Relaxed structures from a DFT study of F on Se's site in MoSe2 (P63/mmc)

They can include metastable forms and reference structures, such as a clean host or a free molecule. Learned potentials proposed many of the starting structures, and made any amorphous part.

A periodic cell (FMo18Se35, charge +1), relaxed in r2SCAN+rVV10:
54
Lattice="9.916 0 0 4.958 8.5875 0 0 0 13.0926" pbc="T T T"
Se 1.658 0.951 1.611
Se 4.961 0.952 1.615
Se 8.264 0.951 1.611
Se 3.31 3.815 1.613
Se 6.613 3.815 1.614
Se 9.918 3.819 1.608
Se 4.961 6.678 1.615
Se 8.268 6.679 1.614
Se 11.57 6.679 1.613
Mo 3.303 1.902 3.268
Mo 6.609 1.901 3.269
Mo 9.914 1.903 3.261
Mo 4.956 4.764 3.271
Mo 8.262 4.764 3.269
Mo 11.565 4.764 3.268
Mo 6.609 7.627 3.27
Mo 9.914 7.626 3.272
Mo 13.218 7.627 3.27
Se 1.653 0.955 4.92
Se 4.962 0.954 4.925
Se 8.271 0.955 4.92
Se 3.308 3.813 4.924
Se 6.615 3.813 4.925
Se 9.92 3.811 4.923
Se 4.961 6.679 4.925
Se 8.266 6.676 4.928
Se 11.573 6.676 4.928
Se 3.262 1.9 8.143
Se 6.65 1.903 8.143
Se 8.288 4.734 8.137
Se 11.541 4.734 8.144
Se 9.916 7.63 8.109
Se 6.591 7.668 8.138
Se 13.239 7.664 8.145
Se 4.957 4.767 8.162
F 9.914 1.902 8.636
Mo 1.627 0.968 9.828
Mo 4.961 0.955 9.771
Mo 8.288 0.965 9.825
Mo 3.287 3.806 9.81
Mo 6.642 3.807 9.807
Mo 9.917 3.781 9.826
Mo 4.966 6.707 9.808
Mo 8.271 6.682 9.773
Mo 11.571 6.678 9.771
Se 9.917 7.63 11.432
Se 3.3 1.882 11.461
Se 6.61 1.88 11.458
Se 9.909 1.899 11.521
Se 4.962 4.768 11.456
Se 8.29 4.784 11.458
Se 11.543 4.774 11.458
Se 6.639 7.643 11.457
Se 13.198 7.64 11.455

A periodic cell (FMo18Se35, charge -1), relaxed in r2SCAN+rVV10:
54
Lattice="9.916 0 0 4.958 8.5875 0 0 0 13.0926" pbc="T T T"
Se 1.659 0.961 1.62
Se 4.962 0.962 1.624
Se 8.265 0.96 1.62
Se 3.31 3.822 1.624
Se 6.609 3.821 1.625
Se 9.918 3.825 1.614
Se 4.961 6.686 1.624
Se 8.268 6.69 1.622
Se 11.569 6.689 1.621
Mo 3.304 1.91 3.283
Mo 6.611 1.909 3.283
Mo 9.915 1.911 3.273
Mo 4.955 4.774 3.285
Mo 8.262 4.773 3.278
Mo 11.565 4.773 3.278
Mo 6.609 7.638 3.281
Mo 9.914 7.637 3.285
Mo 13.219 7.636 3.281
Se 1.651 0.964 4.938
Se 4.962 0.963 4.942
Se 8.273 0.963 4.939
Se 3.304 3.824 4.942
Se 6.617 3.822 4.94
Se 9.919 3.821 4.939
Se 4.961 6.689 4.94
Se 8.265 6.684 4.942
Se 11.571 6.683 4.942
Se 3.259 1.947 8.139
Se 6.662 1.947 8.144
Se 6.6 7.641 8.144
Se 9.913 7.63 8.145
Se 8.327 4.732 8.196
Se 11.505 4.729 8.191
Se 4.957 4.787 8.164
Se 13.223 7.629 8.153
F 9.924 1.43 8.372
Mo 1.588 0.974 9.777
Mo 4.966 0.971 9.765
Mo 8.343 0.97 9.773
Mo 3.301 3.856 9.817
Mo 6.627 3.86 9.819
Mo 4.964 6.705 9.817
Mo 8.251 6.71 9.822
Mo 11.58 6.7 9.815
Mo 9.913 3.929 9.984
Se 3.282 1.898 11.421
Se 6.637 1.898 11.421
Se 9.914 7.676 11.448
Se 9.911 1.952 11.471
Se 4.957 4.789 11.48
Se 8.214 4.848 11.53
Se 11.614 4.838 11.531
Se 6.609 7.699 11.46
Se 13.222 7.692 11.458

A periodic cell (FMo18Se35, atomic moments summing to 0.9 μB), relaxed in r2SCAN+rVV10:
54
Lattice="9.916 0 0 4.958 8.5875 0 0 0 13.0926" pbc="T T T"
Se 1.659 0.958 1.611
Se 4.961 0.959 1.614
Se 8.264 0.958 1.611
Se 3.309 3.82 1.614
Se 6.612 3.82 1.615
Se 9.918 3.825 1.605
Se 4.961 6.683 1.615
Se 8.268 6.686 1.613
Se 11.57 6.686 1.611
Mo 3.303 1.907 3.271
Mo 6.609 1.907 3.271
Mo 9.914 1.909 3.261
Mo 4.955 4.769 3.272
Mo 8.262 4.77 3.269
Mo 11.565 4.771 3.268
Mo 6.609 7.633 3.27
Mo 9.914 7.633 3.272
Mo 13.218 7.633 3.269
Se 1.651 0.961 4.923
Se 4.962 0.96 4.928
Se 8.271 0.96 4.923
Se 3.306 3.82 4.927
Se 6.616 3.819 4.928
Se 9.92 3.818 4.925
Se 4.96 6.684 4.926
Se 8.266 6.683 4.929
Se 11.572 6.683 4.929
Se 3.261 1.907 8.135
Se 6.655 1.906 8.137
Se 6.596 7.635 8.133
Se 9.913 7.617 8.134
Se 13.231 7.631 8.141
Se 8.304 4.731 8.163
Se 11.525 4.73 8.169
Se 4.957 4.766 8.157
F 9.925 1.58 8.501
Mo 1.614 0.946 9.794
Mo 8.313 0.947 9.791
Mo 4.961 0.956 9.767
Mo 3.293 3.811 9.801
Mo 6.638 3.815 9.802
Mo 4.965 6.696 9.809
Mo 8.252 6.687 9.8
Mo 11.584 6.683 9.796
Mo 9.913 3.905 9.924
Se 3.286 1.878 11.434
Se 6.628 1.876 11.431
Se 9.915 7.644 11.437
Se 9.912 1.935 11.468
Se 4.959 4.759 11.454
Se 8.227 4.819 11.509
Se 11.604 4.809 11.507
Se 6.618 7.66 11.459
Se 13.216 7.657 11.457

A periodic cell (FMo18Se35, charge -1), relaxed in r2SCAN+rVV10:
54
Lattice="9.916 0 0 4.958 8.5875 0 0 0 13.0926" pbc="T T T"
Se 1.637 0.955 1.577
Se 4.939 0.955 1.579
Se 8.243 0.955 1.575
Se 3.29 3.818 1.581
Se 6.591 3.821 1.581
Se 9.897 3.821 1.574
Se 4.941 6.679 1.583
Se 8.244 6.681 1.581
Se 11.548 6.681 1.578
Mo 3.281 1.903 3.237
Mo 6.587 1.906 3.237
Mo 9.895 1.908 3.23
Mo 4.936 4.766 3.243
Mo 8.241 4.766 3.24
Mo 11.543 4.767 3.237
Mo 6.587 7.635 3.24
Mo 9.893 7.63 3.239
Mo 13.196 7.63 3.237
Se 1.629 0.962 4.897
Se 4.941 0.957 4.897
Se 8.249 0.958 4.894
Se 3.285 3.815 4.9
Se 6.594 3.814 4.899
Se 9.9 3.813 4.899
Se 4.938 6.684 4.898
Se 8.243 6.681 4.9
Se 11.551 6.68 4.899
Se 3.279 1.869 8.119
Se 6.654 1.854 8.133
Se 4.935 4.739 8.136
Se 8.244 4.675 8.096
Se 11.533 4.735 8.118
Se 6.532 7.639 8.1
Se 9.916 7.614 8.083
Se 13.209 7.675 8.142
F 10.295 2.114 8.227
Mo 1.528 0.99 9.723
Mo 9.898 3.66 9.725
Mo 8.262 6.664 9.715
Mo 4.95 0.916 9.767
Mo 3.275 3.783 9.771
Mo 6.597 3.754 9.781
Mo 4.912 6.671 9.781
Mo 11.54 6.66 9.768
Mo 8.213 0.91 9.912
Se 3.22 1.841 11.388
Se 4.934 4.738 11.419
Se 8.289 4.732 11.367
Se 11.48 4.698 11.387
Se 6.607 7.644 11.372
Se 9.872 7.588 11.409
Se 6.535 1.868 11.488
Se 9.869 1.855 11.477
Se 13.162 7.558 11.48

A periodic cell (FMo38Se75, charge +1), relaxed in r2SCAN+rVV10:
114
Lattice="-11.5687 -8.5875 0 -13.2214 5.725 0 -6.6107 0 -13.0926" pbc="T T T"
Se -16.525 -7.634 -11.488
Se -24.791 -4.772 -11.479
Se -21.485 -4.771 -11.481
Se -18.179 -4.77 -11.488
Se -14.873 -4.771 -11.483
Se -26.442 -1.908 -11.482
Se -23.138 -1.909 -11.481
Se -19.831 -1.909 -11.483
Se -16.528 -1.908 -11.482
Se -13.223 -1.907 -11.479
Se -9.917 -1.909 -11.482
Se -24.79 0.955 -11.482
Se -21.484 0.953 -11.483
Se -18.179 0.955 -11.481
Se -14.876 0.953 -11.478
Se -11.568 0.953 -11.478
Se -8.266 0.952 -11.486
Se -19.833 3.816 -11.484
Se -16.526 3.817 -11.481
Mo -18.179 -6.679 -9.834
Mo -14.875 -6.679 -9.824
Mo -26.442 -3.816 -9.821
Mo -23.137 -3.817 -9.821
Mo -19.83 -3.817 -9.824
Mo -16.527 -3.818 -9.824
Mo -13.222 -3.817 -9.822
Mo -24.79 -0.953 -9.822
Mo -21.484 -0.954 -9.823
Mo -18.18 -0.953 -9.822
Mo -14.875 -0.955 -9.82
Mo -11.568 -0.954 -9.821
Mo -8.263 -0.952 -9.824
Mo -23.136 1.909 -9.823
Mo -19.832 1.91 -9.823
Mo -16.527 1.91 -9.821
Mo -13.221 1.907 -9.82
Mo -9.914 1.909 -9.822
Mo -18.18 4.773 -9.825
Se -16.532 -7.631 -8.168
Se -21.483 -4.771 -8.163
Se -18.179 -4.779 -8.167
Se -14.875 -4.772 -8.164
Se -11.568 -4.769 -8.163
Se -26.444 -1.907 -8.163
Se -23.138 -1.908 -8.163
Se -19.832 -1.91 -8.165
Se -16.53 -1.911 -8.163
Se -13.222 -1.909 -8.162
Se -9.913 -1.907 -8.164
Se -21.484 0.953 -8.164
Se -18.18 0.955 -8.163
Se -14.875 0.953 -8.162
Se -11.566 0.954 -8.162
Se -8.256 0.957 -8.165
Se -19.833 3.818 -8.165
Se -16.528 3.819 -8.164
Se -13.222 3.816 -8.162
Se -11.57 -6.685 -4.952
Se -9.921 -3.812 -4.952
Se -21.48 -0.954 -4.954
Se -14.884 -0.96 -4.96
Se -11.573 -0.961 -4.954
Se -18.183 -0.948 -4.956
Se -16.53 1.919 -4.957
Se -13.213 1.904 -4.958
Se -14.869 4.771 -4.955
Se -14.925 -6.689 -4.933
Se -19.797 -3.858 -4.934
Se -16.561 -3.86 -4.936
Se -23.113 -3.83 -4.947
Se -13.246 -3.833 -4.944
Se -8.247 -0.902 -4.934
Se -4.978 -0.901 -4.935
Se -19.834 1.938 -4.944
Se -9.864 1.897 -4.935
F -18.18 -6.68 -4.444
Mo -13.23 -7.635 -3.296
Mo -21.454 -4.791 -3.275
Mo -14.906 -4.79 -3.273
Mo -11.577 -4.775 -3.293
Mo -8.265 -4.763 -3.294
Mo -23.131 -1.914 -3.294
Mo -19.829 -1.917 -3.297
Mo -16.538 -1.918 -3.3
Mo -13.235 -1.915 -3.295
Mo -9.913 -1.899 -3.296
Mo -6.613 -1.871 -3.274
Mo -18.18 0.966 -3.295
Mo -14.876 0.954 -3.3
Mo -11.558 0.95 -3.298
Mo -16.532 3.83 -3.298
Mo -13.211 3.808 -3.296
Mo -18.18 -4.806 -3.242
Mo -8.232 0.973 -3.242
Mo -4.989 0.973 -3.241
Se -14.878 -6.7 -1.613
Se -11.568 -6.684 -1.634
Se -23.127 -3.822 -1.632
Se -19.813 -3.811 -1.615
Se -16.546 -3.81 -1.614
Se -13.232 -3.822 -1.63
Se -9.921 -3.812 -1.634
Se -6.612 -3.804 -1.632
Se -21.48 -0.952 -1.635
Se -14.885 -0.954 -1.637
Se -11.577 -0.959 -1.636
Se -18.182 -0.949 -1.637
Se -8.28 -0.938 -1.614
Se -4.944 -0.938 -1.615
Se -16.524 1.916 -1.636
Se -13.218 1.902 -1.636
Se -9.912 1.887 -1.615
Se -6.612 1.909 -1.55
Se -14.867 4.767 -1.636

A periodic cell (FMo38Se75, charge -1), relaxed in r2SCAN+rVV10:
114
Lattice="-11.5687 -8.5875 0 -13.2214 5.725 0 -6.6107 0 -13.0926" pbc="T T T"
Se -16.526 -7.635 -11.483
Se -24.789 -4.774 -11.481
Se -21.482 -4.774 -11.479
Se -18.18 -4.774 -11.481
Se -14.875 -4.772 -11.479
Se -26.442 -1.907 -11.477
Se -23.138 -1.908 -11.477
Se -19.831 -1.911 -11.479
Se -16.528 -1.911 -11.48
Se -13.223 -1.91 -11.48
Se -9.916 -1.91 -11.481
Se -24.791 0.954 -11.479
Se -21.483 0.952 -11.48
Se -18.177 0.954 -11.48
Se -14.874 0.951 -11.479
Se -11.567 0.952 -11.479
Se -8.265 0.952 -11.483
Se -19.832 3.816 -11.48
Se -16.527 3.814 -11.478
Mo -18.179 -6.683 -9.825
Mo -14.878 -6.681 -9.819
Mo -26.442 -3.818 -9.821
Mo -23.136 -3.819 -9.82
Mo -19.83 -3.82 -9.818
Mo -16.529 -3.82 -9.819
Mo -13.223 -3.818 -9.818
Mo -24.79 -0.954 -9.817
Mo -21.484 -0.956 -9.819
Mo -18.18 -0.955 -9.819
Mo -14.876 -0.957 -9.819
Mo -11.569 -0.957 -9.82
Mo -8.263 -0.953 -9.82
Mo -23.137 1.907 -9.82
Mo -19.831 1.907 -9.82
Mo -16.526 1.906 -9.818
Mo -13.221 1.905 -9.82
Mo -9.912 1.906 -9.818
Mo -18.18 4.771 -9.82
Se -16.532 -7.634 -8.158
Se -21.482 -4.772 -8.158
Se -18.179 -4.781 -8.156
Se -14.878 -4.773 -8.159
Se -11.569 -4.77 -8.159
Se -26.445 -1.91 -8.159
Se -23.138 -1.911 -8.159
Se -19.831 -1.911 -8.159
Se -16.529 -1.912 -8.158
Se -13.222 -1.91 -8.159
Se -9.914 -1.909 -8.162
Se -21.484 0.953 -8.16
Se -18.179 0.954 -8.158
Se -14.873 0.951 -8.159
Se -11.566 0.952 -8.159
Se -8.256 0.955 -8.157
Se -19.833 3.817 -8.161
Se -16.526 3.817 -8.16
Se -13.221 3.813 -8.161
Se -11.587 -6.666 -4.952
Se -14.952 -6.646 -4.952
Se -9.92 -3.809 -4.957
Se -14.88 -0.95 -4.951
Se -11.563 -0.945 -4.964
Se -4.97 -0.938 -4.95
Se -16.526 1.915 -4.955
Se -13.2 1.925 -4.959
Se -9.839 1.945 -4.953
Se -14.881 4.784 -4.969
Se -19.768 -3.853 -4.899
Se -16.598 -3.856 -4.898
Se -23.114 -3.804 -4.943
Se -13.25 -3.809 -4.94
Se -21.485 -0.95 -4.944
Se -18.182 -0.952 -4.922
Se -8.254 -0.937 -4.95
Se -19.832 1.921 -4.945
F -6.609 1.452 -4.717
Mo -13.256 -7.624 -3.313
Mo -14.903 -4.75 -3.269
Mo -11.577 -4.753 -3.296
Mo -8.271 -4.755 -3.29
Mo -21.461 -4.747 -3.269
Mo -23.149 -1.891 -3.29
Mo -19.847 -1.89 -3.261
Mo -16.516 -1.89 -3.264
Mo -13.22 -1.889 -3.294
Mo -9.916 -1.9 -3.301
Mo -6.612 -1.892 -3.286
Mo -18.178 0.974 -3.285
Mo -14.862 0.971 -3.3
Mo -11.534 0.965 -3.314
Mo -8.182 0.973 -3.308
Mo -5.038 0.97 -3.308
Mo -16.525 3.826 -3.302
Mo -13.219 3.838 -3.304
Mo -18.184 -4.686 -3.112
Se -14.919 -6.694 -1.652
Se -13.193 1.925 -1.653
Se -9.874 1.896 -1.653
Se -11.601 -6.668 -1.646
Se -23.144 -3.802 -1.633
Se -19.872 -3.756 -1.552
Se -16.492 -3.754 -1.553
Se -13.224 -3.801 -1.633
Se -9.924 -3.8 -1.634
Se -6.615 -3.8 -1.628
Se -21.509 -0.926 -1.623
Se -18.18 -0.927 -1.619
Se -14.856 -0.92 -1.628
Se -11.558 -0.932 -1.645
Se -8.268 -0.914 -1.642
Se -4.955 -0.917 -1.643
Se -16.514 1.927 -1.636
Se -6.611 1.944 -1.599
Se -14.88 4.788 -1.647

A periodic cell (FMo38Se75, atomic moments summing to 0.9 μB), relaxed in r2SCAN+rVV10:
114
Lattice="-11.5687 -8.5875 0 -13.2214 5.725 0 -6.6107 0 -13.0926" pbc="T T T"
Se -16.525 -7.634 -11.485
Se -24.79 -4.772 -11.481
Se -21.484 -4.772 -11.48
Se -18.179 -4.77 -11.484
Se -14.875 -4.771 -11.481
Se -26.442 -1.906 -11.48
Se -23.138 -1.907 -11.479
Se -19.831 -1.909 -11.481
Se -16.528 -1.909 -11.48
Se -13.223 -1.907 -11.479
Se -9.917 -1.908 -11.482
Se -24.79 0.956 -11.481
Se -21.484 0.954 -11.483
Se -18.179 0.955 -11.481
Se -14.875 0.954 -11.479
Se -11.568 0.954 -11.479
Se -8.266 0.953 -11.485
Se -19.833 3.817 -11.483
Se -16.527 3.816 -11.48
Mo -18.18 -6.68 -9.829
Mo -14.876 -6.679 -9.821
Mo -26.442 -3.815 -9.822
Mo -23.137 -3.817 -9.821
Mo -19.83 -3.817 -9.82
Mo -16.529 -3.817 -9.82
Mo -13.223 -3.816 -9.82
Mo -24.79 -0.952 -9.819
Mo -21.484 -0.954 -9.821
Mo -18.18 -0.953 -9.821
Mo -14.876 -0.954 -9.819
Mo -11.569 -0.954 -9.821
Mo -8.263 -0.952 -9.822
Mo -23.136 1.91 -9.822
Mo -19.832 1.91 -9.822
Mo -16.527 1.91 -9.82
Mo -13.221 1.908 -9.82
Mo -9.914 1.909 -9.819
Mo -18.18 4.773 -9.822
Se -16.533 -7.631 -8.162
Se -21.483 -4.771 -8.159
Se -18.18 -4.779 -8.16
Se -14.876 -4.771 -8.16
Se -11.569 -4.768 -8.161
Se -26.444 -1.908 -8.161
Se -23.138 -1.908 -8.161
Se -19.832 -1.909 -8.161
Se -16.53 -1.91 -8.16
Se -13.223 -1.909 -8.16
Se -9.914 -1.906 -8.163
Se -21.484 0.954 -8.162
Se -18.18 0.955 -8.161
Se -14.875 0.954 -8.161
Se -11.567 0.954 -8.161
Se -8.257 0.957 -8.161
Se -19.833 3.818 -8.163
Se -16.527 3.819 -8.162
Se -13.222 3.816 -8.162
Se -11.579 -6.684 -4.957
Se -23.118 -3.826 -4.95
Se -9.92 -3.819 -4.956
Se -21.482 -0.959 -4.95
Se -14.88 -0.962 -4.956
Se -11.565 -0.96 -4.959
Se -16.528 1.905 -4.953
Se -13.208 1.906 -4.961
Se -14.877 4.768 -4.962
Se -14.936 -6.682 -4.945
Se -19.788 -3.858 -4.917
Se -16.575 -3.858 -4.916
Se -13.243 -3.828 -4.946
Se -18.181 -0.962 -4.933
Se -8.251 -0.943 -4.949
Se -4.973 -0.941 -4.947
Se -19.831 1.915 -4.945
Se -9.854 1.905 -4.949
F -6.608 1.588 -4.576
Mo -13.242 -7.638 -3.307
Mo -21.465 -4.784 -3.283
Mo -14.898 -4.784 -3.281
Mo -11.576 -4.774 -3.298
Mo -8.271 -4.77 -3.293
Mo -23.142 -1.909 -3.296
Mo -19.845 -1.912 -3.273
Mo -16.518 -1.91 -3.274
Mo -13.225 -1.909 -3.296
Mo -9.912 -1.91 -3.3
Mo -6.613 -1.899 -3.28
Mo -8.216 0.945 -3.282
Mo -5.006 0.946 -3.28
Mo -18.178 0.958 -3.287
Mo -14.865 0.954 -3.299
Mo -11.547 0.951 -3.308
Mo -16.532 3.816 -3.3
Mo -13.217 3.814 -3.303
Mo -18.182 -4.691 -3.151
Se -14.9 -6.706 -1.639
Se -11.585 -6.685 -1.642
Se -23.136 -3.822 -1.64
Se -19.87 -3.779 -1.566
Se -16.491 -3.778 -1.565
Se -13.226 -3.822 -1.637
Se -9.924 -3.815 -1.635
Se -6.613 -3.816 -1.629
Se -11.566 -0.954 -1.641
Se -21.501 -0.944 -1.628
Se -18.181 -0.949 -1.627
Se -14.863 -0.941 -1.629
Se -8.272 -0.941 -1.628
Se -4.949 -0.942 -1.628
Se -16.518 1.911 -1.634
Se -13.204 1.907 -1.645
Se -9.888 1.882 -1.64
Se -6.611 1.935 -1.603
Se -14.873 4.769 -1.644

A periodic cell (FMo18Se35, charge -1), relaxed in r2SCAN+rVV10:
54
Lattice="9.916 0 0 4.958 8.5875 0 0 0 13.0926" pbc="T T T"
Se 1.655 0.973 1.58
Se 4.96 0.974 1.583
Se 8.264 0.973 1.58
Se 3.309 3.834 1.585
Se 6.613 3.837 1.587
Se 9.917 3.838 1.584
Se 4.962 6.695 1.585
Se 8.264 6.697 1.588
Se 11.569 6.696 1.587
Mo 3.303 1.921 3.242
Mo 6.61 1.923 3.243
Mo 9.917 1.925 3.237
Mo 4.957 4.784 3.246
Mo 8.264 4.783 3.248
Mo 11.566 4.783 3.245
Mo 9.915 7.649 3.244
Mo 13.221 7.649 3.242
Mo 6.606 7.653 3.244
Se 1.649 0.978 4.903
Se 4.961 0.973 4.903
Se 8.271 0.974 4.903
Se 3.307 3.831 4.905
Se 6.612 3.83 4.906
Se 9.921 3.827 4.908
Se 4.959 6.699 4.901
Se 8.263 6.699 4.902
Se 11.572 6.697 4.902
Se 3.264 1.93 8.129
Se 6.707 1.912 8.142
Se 4.964 4.807 8.13
Se 8.271 4.787 8.089
Se 11.576 4.824 8.096
Se 6.535 7.72 8.087
Se 9.937 7.7 8.083
Se 13.256 7.721 8.116
F 10.169 2.307 8.26
Mo 1.519 1.033 9.749
Mo 9.936 3.81 9.716
Mo 8.275 6.75 9.716
Mo 4.973 0.996 9.767
Mo 6.64 3.837 9.762
Mo 3.293 3.855 9.762
Mo 4.938 6.733 9.788
Mo 11.569 6.728 9.756
Mo 8.29 0.922 9.896
Se 3.243 1.917 11.384
Se 4.968 4.79 11.412
Se 8.303 4.825 11.369
Se 11.528 4.79 11.399
Se 6.628 7.711 11.389
Se 9.903 7.676 11.402
Se 6.595 1.933 11.457
Se 9.885 1.958 11.46
Se 13.186 7.617 11.483

A periodic cell (FMo18Se35, charge +1), relaxed in HSE06:
54
Lattice="9.916 0 0 4.958 8.5875 0 0 0 13.0926" pbc="T T T"
Se 8.262 0.95 1.631
Se 1.657 0.95 1.632
Se 4.96 0.95 1.636
Se 3.308 3.815 1.634
Se 6.612 3.815 1.635
Se 9.917 3.817 1.631
Se 4.96 6.677 1.635
Se 8.266 6.678 1.637
Se 11.569 6.678 1.636
Mo 3.303 1.902 3.268
Mo 6.609 1.901 3.269
Mo 9.914 1.902 3.261
Mo 4.956 4.764 3.271
Mo 8.262 4.764 3.269
Mo 11.566 4.764 3.268
Mo 6.608 7.628 3.27
Mo 9.914 7.627 3.272
Mo 13.219 7.627 3.27
Se 1.651 0.954 4.899
Se 4.96 0.953 4.904
Se 8.269 0.954 4.9
Se 3.306 3.813 4.903
Se 6.614 3.812 4.904
Se 9.919 3.809 4.9
Se 4.96 6.678 4.904
Se 8.264 6.676 4.905
Se 11.572 6.675 4.904
Se 9.917 7.632 8.13
Se 3.263 1.901 8.167
Se 6.651 1.903 8.166
Se 8.288 4.735 8.158
Se 11.543 4.734 8.165
Se 4.959 4.768 8.185
Se 6.593 7.669 8.159
Se 13.24 7.665 8.165
F 9.916 1.903 8.656
Mo 1.626 0.968 9.828
Mo 4.961 0.955 9.771
Mo 8.289 0.965 9.825
Mo 3.287 3.806 9.81
Mo 6.643 3.807 9.807
Mo 9.917 3.781 9.826
Mo 4.966 6.708 9.808
Mo 8.271 6.682 9.773
Mo 11.571 6.678 9.771
Se 3.301 1.883 11.437
Se 6.612 1.88 11.434
Se 4.963 4.769 11.432
Se 8.291 4.784 11.437
Se 11.545 4.775 11.437
Se 6.64 7.644 11.437
Se 9.918 7.632 11.411
Se 13.199 7.641 11.435
Se 9.91 1.9 11.501

A periodic cell (FMo18Se35, net moment 1 μB), relaxed in HSE06:
54
Lattice="9.916 0 0 4.958 8.5875 0 0 0 13.0926" pbc="T T T"
Se 1.657 0.957 1.633
Se 4.96 0.958 1.636
Se 8.263 0.957 1.632
Se 3.307 3.819 1.636
Se 6.611 3.819 1.636
Se 9.917 3.823 1.63
Se 4.96 6.682 1.635
Se 8.266 6.685 1.637
Se 11.569 6.684 1.636
Mo 3.303 1.907 3.272
Mo 6.61 1.907 3.272
Mo 9.914 1.908 3.264
Mo 4.955 4.769 3.271
Mo 8.262 4.77 3.27
Mo 11.565 4.77 3.269
Mo 6.608 7.634 3.271
Mo 9.914 7.634 3.272
Mo 13.22 7.634 3.271
Se 1.649 0.96 4.905
Se 4.96 0.958 4.908
Se 8.271 0.959 4.905
Se 3.305 3.82 4.907
Se 6.614 3.819 4.907
Se 9.918 3.815 4.904
Se 4.959 6.682 4.906
Se 8.265 6.682 4.906
Se 11.571 6.681 4.906
Se 3.263 1.905 8.156
Se 6.656 1.904 8.158
Se 8.299 4.734 8.183
Se 11.532 4.733 8.19
Se 4.958 4.769 8.172
Se 6.597 7.634 8.152
Se 9.914 7.616 8.157
Se 13.235 7.633 8.158
F 9.926 1.586 8.525
Mo 1.614 0.943 9.792
Mo 8.313 0.946 9.79
Mo 4.961 0.954 9.767
Mo 3.3 3.804 9.795
Mo 6.629 3.807 9.795
Mo 4.965 6.698 9.805
Mo 8.249 6.685 9.801
Mo 11.588 6.685 9.797
Mo 9.912 3.92 9.934
Se 3.287 1.878 11.41
Se 6.629 1.876 11.406
Se 9.914 1.94 11.448
Se 4.96 4.761 11.427
Se 9.916 7.642 11.414
Se 6.616 7.662 11.438
Se 13.221 7.661 11.435
Se 8.213 4.819 11.493
Se 11.62 4.812 11.489

A periodic cell (FMo18Se35, charge -1), relaxed in HSE06:
54
Lattice="9.916 0 0 4.958 8.5875 0 0 0 13.0926" pbc="T T T"
Se 1.657 0.961 1.643
Se 4.96 0.961 1.646
Se 8.263 0.96 1.643
Se 3.307 3.821 1.646
Se 6.611 3.821 1.646
Se 9.917 3.824 1.639
Se 4.959 6.685 1.646
Se 8.266 6.689 1.646
Se 11.569 6.688 1.646
Mo 3.303 1.91 3.284
Mo 6.61 1.91 3.284
Mo 9.915 1.911 3.275
Mo 4.955 4.772 3.283
Mo 8.262 4.773 3.28
Mo 11.565 4.773 3.28
Mo 6.608 7.638 3.282
Mo 9.914 7.638 3.284
Mo 13.22 7.637 3.282
Se 1.65 0.963 4.919
Se 4.96 0.961 4.922
Se 8.271 0.962 4.919
Se 3.303 3.823 4.92
Se 6.616 3.823 4.919
Se 9.918 3.819 4.918
Se 4.96 6.686 4.918
Se 8.264 6.684 4.918
Se 11.571 6.683 4.919
Se 3.259 1.947 8.164
Se 6.664 1.947 8.166
Se 8.328 4.735 8.22
Se 11.506 4.733 8.216
Se 4.958 4.789 8.185
Se 6.601 7.634 8.161
Se 9.914 7.632 8.167
Se 13.226 7.625 8.167
F 9.926 1.43 8.398
Mo 1.589 0.961 9.773
Mo 4.965 0.972 9.765
Mo 8.343 0.961 9.769
Mo 3.305 3.851 9.813
Mo 6.621 3.855 9.815
Mo 4.963 6.707 9.816
Mo 8.253 6.712 9.819
Mo 11.582 6.708 9.814
Mo 9.913 3.946 9.997
Se 3.282 1.9 11.395
Se 6.64 1.899 11.394
Se 9.914 1.959 11.444
Se 6.609 7.697 11.438
Se 9.915 7.677 11.426
Se 13.226 7.694 11.438
Se 4.958 4.789 11.454
Se 11.626 4.846 11.508
Se 8.201 4.852 11.511

A periodic cell (FMo18Se35, net moment 1 μB), relaxed in HSE06:
54
Lattice="9.916 0 0 4.958 8.5875 0 0 0 13.0926" pbc="T T T"
Se 1.657 0.953 1.635
Se 4.96 0.954 1.637
Se 8.263 0.953 1.635
Se 3.307 3.814 1.637
Se 6.612 3.814 1.637
Se 9.918 3.819 1.632
Se 4.96 6.679 1.637
Se 8.266 6.681 1.638
Se 11.57 6.68 1.637
Mo 3.303 1.903 3.274
Mo 6.61 1.903 3.274
Mo 9.915 1.905 3.265
Mo 4.956 4.765 3.273
Mo 8.262 4.765 3.272
Mo 11.566 4.766 3.271
Mo 6.608 7.63 3.273
Mo 9.915 7.63 3.274
Mo 13.22 7.63 3.272
Se 1.649 0.956 4.907
Se 4.96 0.953 4.909
Se 8.271 0.956 4.907
Se 3.305 3.816 4.908
Se 6.614 3.815 4.908
Se 9.918 3.811 4.907
Se 4.96 6.678 4.907
Se 8.265 6.677 4.907
Se 11.572 6.677 4.908
Se 6.596 7.64 8.149
Se 3.266 1.905 8.155
Se 6.652 1.906 8.158
Se 8.295 4.738 8.182
Se 11.534 4.737 8.191
Se 4.957 4.773 8.168
Se 9.913 7.615 8.159
Se 13.236 7.642 8.156
F 9.925 1.637 8.542
Mo 1.618 0.951 9.794
Mo 4.96 0.954 9.768
Mo 8.309 0.955 9.792
Mo 3.306 3.803 9.792
Mo 6.624 3.809 9.793
Mo 4.965 6.705 9.802
Mo 8.244 6.688 9.8
Mo 11.592 6.69 9.797
Mo 9.91 3.932 9.937
Se 3.29 1.881 11.41
Se 6.625 1.88 11.406
Se 4.96 4.766 11.425
Se 9.915 7.64 11.413
Se 6.614 7.668 11.436
Se 13.222 7.668 11.434
Se 9.914 1.952 11.452
Se 8.204 4.822 11.495
Se 11.628 4.816 11.488
